Relaxed structures: Cu2ZnGaTe4

A uniaxial stress strained Cu2ZnGaTe4 along [100]. Positive strain is tensile. Indices refer to the conventional cell of the ordered crystal (C2). On the tetragonal axes of the simpler crystal in which Ga and Zn aren't told apart, [100] is of the type <110>. The atoms and the rest of the lattice relaxed, so that the only stress is the imposed one.

Cu2ZnGaTe4 (I-4), relaxed in PBEsol:
{"group": "I-4", "cell": {"a": 5.942, "c": 11.916}, "sites": [["Cu", "2b", 0, 0, 0.5], ["Cu", "2d", 0, 0.5, 0.75], ["Ga", "2c", 0, 0.5, 0.25], ["Te", "8g", 0.2353, 0.7488, 0.624], ["Zn", "2a", 0, 0, 0]]}

Cu2ZnGaTe4 (I-4), relaxed in HSE06:
{"group": "I-4", "cell": {"a": 6.02, "c": 12.042}, "sites": [["Cu", "2b", 0, 0, 0.5], ["Cu", "2d", 0, 0.5, 0.75], ["Ga", "2c", 0, 0.5, 0.25], ["Te", "8g", 0.2398, 0.7511, 0.625], ["Zn", "2a", 0, 0, 0]]}

Cu2ZnGaTe4 (I-4), -1% uniaxial strain along [100], relaxed in r2SCAN:
{"group": "C2", "cell": {"a": 8.389, "b": 12.075, "c": 5.964, "beta": 134.7}, "sites": [["Cu", "2a", 0, 0.4995, 0], ["Cu", "2b", 0, 0.2496, 0.5], ["Ga", "2b", 0, 0.7495, 0.5], ["Te", "4c", 0.2375, 0.376, 0.4876], ["Te", "4c", 0.2496, 0.125, 0.9872], ["Zn", "2a", 0, 0.9992, 0]]}

Cu2ZnGaTe4 (I-4), -1% uniaxial strain along [100], relaxed in PBEsol:
{"group": "C2", "cell": {"a": 8.319, "b": 11.987, "c": 5.914, "beta": 134.69}, "sites": [["Cu", "2a", 0, 0.4995, 0], ["Cu", "2b", 0, 0.2496, 0.5], ["Ga", "2b", 0, 0.7494, 0.5], ["Te", "4c", 0.2351, 0.3765, 0.4863], ["Te", "4c", 0.2486, 0.1246, 0.9837], ["Zn", "2a", 0, 0.9992, 0]]}

Cu2ZnGaTe4 (I-4), -1% uniaxial strain along [100], relaxed in HSE06:
{"group": "C2", "cell": {"a": 8.43, "b": 12.115, "c": 5.994, "beta": 134.68}, "sites": [["Cu", "2a", 0, 0.4995, 0], ["Cu", "2b", 0, 0.2496, 0.5], ["Ga", "2b", 0, 0.7493, 0.5], ["Te", "4c", 0.2395, 0.3756, 0.4883], ["Te", "4c", 0.2492, 0.6257, 0.0096], ["Zn", "2a", 0, 0.999, 0]]}

Cu2ZnGaTe4 (I-4), -0.5% uniaxial strain along [100], relaxed in r2SCAN:
{"group": "C2", "cell": {"a": 8.432, "b": 12.04, "c": 5.978, "beta": 134.85}, "sites": [["Cu", "2a", 0, 0.5002, 0], ["Cu", "2b", 0, 0.2502, 0.5], ["Ga", "2b", 0, 0.7503, 0.5], ["Te", "4c", 0.2376, 0.3753, 0.9874], ["Te", "4c", 0.2498, 0.1242, 0.5123], ["Zn", "2a", 0, 0.0004, 0]]}

Cu2ZnGaTe4 (I-4), -0.5% uniaxial strain along [100], relaxed in PBEsol:
{"group": "C2", "cell": {"a": 8.361, "b": 11.951, "c": 5.928, "beta": 134.85}, "sites": [["Cu", "2a", 0, 0.5002, 0], ["Cu", "2b", 0, 0.2502, 0.5], ["Ga", "2b", 0, 0.7503, 0.5], ["Te", "4c", 0.2352, 0.3757, 0.9839], ["Te", "4c", 0.2488, 0.1238, 0.5136], ["Zn", "2a", 0, 0.0004, 0]]}

Cu2ZnGaTe4 (I-4), -0.5% uniaxial strain along [100], relaxed in HSE06:
{"group": "C2", "cell": {"a": 8.473, "b": 12.077, "c": 6.007, "beta": 134.84}, "sites": [["Cu", "2a", 0, 0.4997, 0], ["Cu", "2b", 0, 0.2498, 0.5], ["Ga", "2b", 0, 0.7497, 0.5], ["Te", "4c", 0.2397, 0.3753, 0.4885], ["Te", "4c", 0.249, 0.6253, 0.0093], ["Zn", "2a", 0, 0.9995, 0]]}

Cu2ZnGaTe4 (I-4), +0.5% uniaxial strain along [100], relaxed in r2SCAN:
{"group": "C2", "cell": {"a": 8.474, "b": 11.969, "c": 6.007, "beta": 134.86}, "sites": [["Cu", "2a", 0, 0.5002, 0], ["Cu", "2b", 0, 0.7502, 0.5], ["Ga", "2b", 0, 0.2503, 0.5], ["Te", "4c", 0.2378, 0.6242, 0.4878], ["Te", "4c", 0.2498, 0.8753, 0.9876], ["Zn", "2a", 0, 0.0004, 0]]}

Cu2ZnGaTe4 (I-4), +0.5% uniaxial strain along [100], relaxed in PBEsol:
{"group": "C2", "cell": {"a": 8.402, "b": 11.88, "c": 5.956, "beta": 134.85}, "sites": [["Cu", "2a", 0, 0.5002, 0], ["Cu", "2b", 0, 0.7502, 0.5], ["Ga", "2b", 0, 0.2503, 0.5], ["Te", "4c", 0.2353, 0.6237, 0.4864], ["Te", "4c", 0.2488, 0.8757, 0.9841], ["Zn", "2a", 0, 0.0004, 0]]}

Cu2ZnGaTe4 (I-4), +0.5% uniaxial strain along [100], relaxed in HSE06:
{"group": "C2", "cell": {"a": 8.51, "b": 12.004, "c": 6.034, "beta": 134.84}, "sites": [["Cu", "2a", 0, 0.5003, 0], ["Cu", "2b", 0, 0.7502, 0.5], ["Ga", "2b", 0, 0.2503, 0.5], ["Te", "4c", 0.2399, 0.6246, 0.4887], ["Te", "4c", 0.2489, 0.3747, 0.0089], ["Zn", "2a", 0, 0.0005, 0]]}

Cu2ZnGaTe4 (I-4), +1% uniaxial strain along [100], relaxed in r2SCAN:
{"group": "C2", "cell": {"a": 8.473, "b": 11.933, "c": 6.022, "beta": 134.71}, "sites": [["Cu", "2a", 0, 0.5005, 0], ["Cu", "2b", 0, 0.7504, 0.5], ["Ga", "2b", 0, 0.2505, 0.5], ["Te", "4c", 0.2378, 0.6239, 0.4878], ["Te", "4c", 0.2499, 0.8751, 0.9877], ["Zn", "2a", 0, 0.0007, 0]]}

Cu2ZnGaTe4 (I-4), +1% uniaxial strain along [100], relaxed in PBEsol:
{"group": "C2", "cell": {"a": 8.4, "b": 11.844, "c": 5.971, "beta": 134.7}, "sites": [["Cu", "2a", 0, 0.5005, 0], ["Cu", "2b", 0, 0.7504, 0.5], ["Ga", "2b", 0, 0.2505, 0.5], ["Te", "4c", 0.2354, 0.6234, 0.4864], ["Te", "4c", 0.2487, 0.8755, 0.9842], ["Zn", "2a", 0, 0.0007, 0]]}

Cu2ZnGaTe4 (I-4), +1% uniaxial strain along [100], relaxed in HSE06:
{"group": "C2", "cell": {"a": 8.508, "b": 11.967, "c": 6.049, "beta": 134.69}, "sites": [["Cu", "2a", 0, 0.5006, 0], ["Cu", "2b", 0, 0.7504, 0.5], ["Ga", "2b", 0, 0.2506, 0.5], ["Te", "4c", 0.24, 0.6243, 0.4887], ["Te", "4c", 0.2488, 0.3745, 0.0087], ["Zn", "2a", 0, 0.0009, 0]]}

Cu2ZnGaTe4 (I-4), +1% uniaxial strain along [100], other dimensions held, relaxed in r2SCAN:
{"group": "C2", "cell": {"a": 8.474, "b": 12.006, "c": 6.022, "beta": 134.71}, "sites": [["Cu", "2a", 0, 0.5004, 0], ["Cu", "2b", 0, 0.7504, 0.5], ["Ga", "2b", 0, 0.2505, 0.5], ["Te", "4c", 0.2378, 0.624, 0.4878], ["Te", "4c", 0.2499, 0.875, 0.9878], ["Zn", "2a", 0, 0.0007, 0]]}

Cu2ZnGaTe4 (I-4), +1% uniaxial strain along [100], other dimensions held, relaxed in PBEsol:
{"group": "C2", "cell": {"a": 8.403, "b": 11.916, "c": 5.972, "beta": 134.71}, "sites": [["Cu", "2a", 0, 0.5005, 0], ["Cu", "2b", 0, 0.7504, 0.5], ["Ga", "2b", 0, 0.2505, 0.5], ["Te", "4c", 0.2353, 0.6235, 0.4863], ["Te", "4c", 0.2488, 0.8755, 0.9841], ["Zn", "2a", 0, 0.0007, 0]]}

Cu2ZnGaTe4 (I-4), +1% uniaxial strain along [100], other dimensions held, relaxed in HSE06:
{"group": "C2", "cell": {"a": 8.515, "b": 12.041, "c": 6.052, "beta": 134.71}, "sites": [["Cu", "2a", 0, 0.5005, 0], ["Cu", "2b", 0, 0.7504, 0.5], ["Ga", "2b", 0, 0.2505, 0.5], ["Te", "4c", 0.2401, 0.6244, 0.4887], ["Te", "4c", 0.2488, 0.3744, 0.0087], ["Zn", "2a", 0, 0.0008, 0]]}
